Relaxed structures: BaSrTi2O6

In BaSrTi2O6, every Ba atom was replaced by Ca or Pb. Each began in the structure of BaSrTi2O6, and the atoms and the lattice relaxed within its symmetry.

PbSrTi2O6 (Pmm2), relaxed in PBE:
{"group": "Pmm2", "cell": {"a": 3.813, "b": 7.667, "c": 4.757}, "sites": [["O", "1a", 0, 0, 0.0212], ["O", "1b", 0, 0.5, 0.0241], ["O", "2g", 0, 0.2253, 0.4985], ["O", "2h", 0.5, 0.25, 0.0235], ["Pb", "1d", 0.5, 0.5, 0.7077], ["Sr", "1c", 0.5, 0, 0.6606], ["Ti", "2g", 0, 0.2431, 0.1312]]}

PbSrTi2O6 (Pmm2), held on the lattice of BaSrTi2O6, relaxed in PBE:
{"group": "Pmm2", "cell": {"a": 3.955, "b": 7.909, "c": 4.095}, "sites": [["O", "1a", 0, 0, 0.048], ["O", "1b", 0, 0.5, 0.034], ["O", "2g", 0, 0.2385, 0.5422], ["O", "2h", 0.5, 0.2463, 0.0413], ["Pb", "1d", 0.5, 0.5, 0.6575], ["Sr", "1c", 0.5, 0, 0.6044], ["Ti", "2g", 0, 0.2461, 0.1045]]}
